Relaxed structures: RuSi

In RuSi, one Ru atom in 16 was replaced by Ti or Te. All runs used one cell of 32 atoms, in which the atoms and the lattice relaxed.

Ti substituting for Ru in RuSi (P213), 1 in 16, spin-polarized, relaxed in r2SCAN (VASP):
{"group": "R3", "cell": {"a": 13.294, "c": 8.225}, "sites": [["Ru", "9b", 0.0433, 0.7026, 0.7018], ["Ru", "9b", 0.0462, 0.2022, 0.7078], ["Ru", "9b", 0.1273, 0.003, 0.3745], ["Ru", "9b", 0.1629, 0.3343, 0.213], ["Ru", "9b", 0.1697, 0.4633, 0.7027], ["Si", "3a", 0, 0, 0.5888], ["Si", "9b", 0.0207, 0.3878, 0.1402], ["Si", "9b", 0.0246, 0.8837, 0.1488], ["Si", "9b", 0.0272, 0.8079, 0.471], ["Si", "9b", 0.1662, 0.8329, 0.9187], ["Si", "9b", 0.1857, 0.7227, 0.4594], ["Ti", "3a", 0, 0, 0.8973]]}

Ti substituting for Ru in RuSi (P213), 1 in 16, spin-polarized, relaxed in PBEsol (VASP) (doubtful):
{"group": "R3", "cell": {"a": 13.239, "c": 8.195}, "sites": [["Ru", "9b", 0, 0.4963, 0.8814], ["Ru", "9b", 0.0449, 0.703, 0.7009], ["Ru", "9b", 0.0462, 0.2019, 0.7077], ["Ru", "9b", 0.1282, 0.0044, 0.3741], ["Ru", "9b", 0.1677, 0.4619, 0.7026], ["Si", "3a", 0, 0, 0.5893], ["Si", "9b", 0.0002, 0.5004, 0.5866], ["Si", "9b", 0.0206, 0.3872, 0.1402], ["Si", "9b", 0.0238, 0.885, 0.1477], ["Si", "9b", 0.0273, 0.8081, 0.47], ["Si", "9b", 0.185, 0.722, 0.4609], ["Ti", "3a", 0, 0, 0.8945]]}

Te substituting for Ru in RuSi (P213), 1 in 16, spin-polarized, relaxed in r2SCAN (VASP):
{"group": "R3", "cell": {"a": 13.375, "c": 8.308}, "sites": [["Ru", "9b", 0.0431, 0.7008, 0.7041], ["Ru", "9b", 0.0479, 0.2072, 0.6984], ["Ru", "9b", 0.1276, 0.0028, 0.3729], ["Ru", "9b", 0.1638, 0.3371, 0.2104], ["Ru", "9b", 0.1705, 0.4659, 0.7018], ["Si", "3a", 0, 0, 0.5882], ["Si", "9b", 0.0003, 0.4994, 0.5821], ["Si", "9b", 0.0208, 0.3861, 0.1348], ["Si", "9b", 0.0214, 0.8715, 0.1646], ["Si", "9b", 0.0281, 0.8086, 0.4758], ["Si", "9b", 0.1855, 0.7294, 0.4511], ["Te", "3a", 0, 0, 0.9236]]}

Te substituting for Ru in RuSi (P213), 1 in 16, spin-polarized, relaxed in PBEsol (VASP) (doubtful):
{"group": "R3", "cell": {"a": 13.314, "c": 8.281}, "sites": [["Ru", "9b", 0.0469, 0.7016, 0.6999], ["Ru", "9b", 0.0474, 0.2058, 0.6995], ["Ru", "9b", 0.1291, 0.0042, 0.3729], ["Ru", "9b", 0.1645, 0.3363, 0.2129], ["Ru", "9b", 0.1681, 0.4648, 0.7036], ["Si", "3a", 0, 0, 0.5848], ["Si", "9b", 0.0013, 0.4996, 0.5833], ["Si", "9b", 0.0205, 0.385, 0.1364], ["Si", "9b", 0.0211, 0.8733, 0.1631], ["Si", "9b", 0.028, 0.8083, 0.4733], ["Si", "9b", 0.1821, 0.7289, 0.455], ["Te", "3a", 0, 0, 0.9155]]}
